Computed properties of MgCo6As4 (P-6m2)

MgCo6As4 was modelled from MgFe6As4 (P-6m2) by replacing Fe by Co.

How was it computed?
The geometry is from PBEsol (VASP, 450 eV cutoff) under symmetry constraints. Values from the machine-learned potential PET-OMat-S and BEEF-vdW (VASP) follow a separate relaxation.

Computing times, on virtual CPUs of a shared Intel Xeon server
Method | k-points | One run
PBEsol (VASP) | 6×6×10 | not given
BEEF-vdW (VASP) | 6×6×10 | not given
r2SCAN (GPAW) | 6×6×10 | 4.8 min on 8 CPUs
PET-OMat-S | n/a | under 1 s on 1 CPU
PBEsol+DMFT (w2dynamics) | 12×8×8 | not given
One run is the wall time to compute the 11-atom cell from scratch, at fixed geometry with those k-points, plus any analysis of its bands, orbitals and charges, which differs between methods. DMFT's k-points and times are for primitive cells, which can have fewer atoms, and one run covers its bands and all the iterations of its loop.

The properties listed below are for a state with no moment on Co. BEEF-vdW is a GGA with nonlocal correlation for dispersion forces, fitted with surface chemistry in mind. The density of states is a broadened average over interpolated bands, and can be 20% or more from the value at the Fermi level itself.

What does the calculation predict?
Method | Formation energy (eV/atom) | Volume per atom (Å³) | Bulk modulus (GPa) | Density of states within 0.4 eV of E_F (states/eV per atom)
PBEsol | −0.360 | 12.49 | n/a | 0.67
PET-OMat-S | −0.290 | 12.96 | 164 | n/a
BEEF-vdW | −0.232 | 13.09 | n/a | 0.73

It has no band gap in PBEsol, and the states at the Fermi level are mainly Co d. In Quantum ESPRESSO, PBEsol gives a formation energy of −0.301 eV/atom. Dynamical mean-field theory (PBEsol+DMFT in w2dynamics; U = 7.3 eV and J = 0.88 eV on Co d; a static U of 2 eV on As p) describes the paramagnet at 600 K. Such results depend on U and J, and some true Mott insulators stay metals. The paramagnet is a Fermi liquid. It has a mass enhancement of 1.4 and no large unscreened d moment.

What is known of its stability?
At 0 K, PET-OMat-S finds no imaginary vibration in a supercell of 22 atoms.

Where are the atoms?
data_MgCo6As4
_symmetry_space_group_name_H-M 'P-6m2'
_symmetry_Int_Tables_number 187
_cell_length_a 6.767
_cell_length_b 6.767
_cell_length_c 3.464
_cell_angle_alpha 90
_cell_angle_beta 90
_cell_angle_gamma 120
loop_
_atom_site_label
_atom_site_fract_x
_atom_site_fract_y
_atom_site_fract_z
Mg1 0.6667 0.3333 0
Co1 0.2024 0.4048 0
Co2 0.2654 0.1327 0.5
As1 0 0 0
As2 0.0388 0.5194 0.5